Relaxed structures: TaSiC2

One point defect at a time was put into TaSiC2: Si-on-C antisite (3-fold site); Si-on-Ta antisite; C interstitial. The perfect cell has 32 atoms. Its lattice was held, and the atoms relaxed.

TaSiC2 (P63mc), relaxed in PBE:
{"group": "P6_3mc", "cell": {"a": 3.224, "c": 11.061}, "sites": [["C", "2a", 0, 0, 0.0131], ["C", "2b", "1/3", "2/3", 0.2369], ["Si", "2b", "1/3", "2/3", 0.059], ["Ta", "2a", 0, 0, 0.315]]}

A neutral Si-on-C antisite (3-fold site) in TaSiC2 (P63mc), 32-atom cell, relaxed in PBE:
{"group": "P3m1", "cell": {"a": 6.449, "c": 11.061}, "sites": [["C", "1a", 0, 0, 0.9695], ["C", "1b", "1/3", "2/3", 0.7634], ["C", "1c", "2/3", "1/3", 0.2576], ["C", "3d", 0.002, 0.501, 0.9897], ["C", "3d", 0.1614, 0.3228, 0.2589], ["C", "3d", 0.3667, 0.1834, 0.7681], ["C", "3d", 0.5007, 0.0013, 0.4783], ["Si", "1a", 0, 0, 0.5274], ["Si", "1b", "1/3", "2/3", 0.9396], ["Si", "1c", "2/3", "1/3", 0.4358], ["Si", "3d", 0.1769, 0.3537, 0.4297], ["Si", "3d", 0.3482, 0.1741, 0.9421], ["Ta", "1a", 0, 0, 0.1719], ["Ta", "1a", 0, 0, 0.7559], ["Ta", "3d", 0.0023, 0.5011, 0.6776], ["Ta", "3d", 0.0025, 0.5012, 0.1846]]}

A neutral Si-on-Ta antisite in TaSiC2 (P63mc), 32-atom cell, relaxed in PBE:
{"group": "P3m1", "cell": {"a": 6.449, "c": 11.061}, "sites": [["C", "1a", 0, 0, 0.2622], ["C", "1b", "1/3", "2/3", 0.5062], ["C", "1b", "1/3", "2/3", 0.9862], ["C", "1c", "2/3", "1/3", 0.7555], ["C", "3d", 0.0035, 0.5018, 0.2682], ["C", "3d", 0.1783, 0.3566, 0.7556], ["C", "3d", 0.331, 0.1655, 0.9827], ["C", "3d", 0.3346, 0.1673, 0.4905], ["Si", "1a", 0, 0, 0.4473], ["Si", "1b", "1/3", "2/3", 0.6871], ["Si", "1c", "2/3", "1/3", 0.9415], ["Si", "3d", 0.0013, 0.5007, 0.4419], ["Si", "3d", 0.1691, 0.3381, 0.9357], ["Ta", "1b", "1/3", "2/3", 0.1864], ["Ta", "3d", 0.3244, 0.1622, 0.6859], ["Ta", "3d", 0.3359, 0.168, 0.1847]]}

A neutral C interstitial in TaSiC2 (P63mc), 32-atom cell, relaxed in PBE:
33
Lattice="6.4488 0 0 -3.2244 5.5848 0 0 0 11.0606" pbc="T T T"
Ta 2.958 5.436 1.773
Ta 3.265 0.18 2.039
Ta 1.784 2.745 2.039
Ta -1.424 2.906 2.112
C 1.283 0.746 2.759
C 0.144 1.671 3.009
C 3.501 2.026 3.027
C 1.426 4.552 2.956
C -1.71 4.881 3.009
Si 3.236 1.873 4.922
Si 1.548 4.622 4.878
Si -0.032 1.835 4.985
Si -1.655 4.647 4.985
C 3.192 0.005 5.445
C 1.596 2.769 5.445
C -1.615 2.796 5.478
C 3.155 5.55 5.458
Ta 1.587 2.789 7.595
Ta 4.833 2.795 7.629
Ta -0.02 5.572 7.595
Ta 3.183 5.566 7.62
C 1.594 0.925 8.426
C 4.794 0.931 8.457
C -0.008 3.724 8.479
C 3.199 3.694 8.457
Si 1.612 0.936 10.338
Si 4.803 0.961 10.443
Si 0.005 3.731 10.405
Si 3.229 3.687 10.443
C 6.443 0.002 10.763
C 3.205 0.014 10.898
C -1.596 2.807 10.926
C 1.61 2.776 10.898
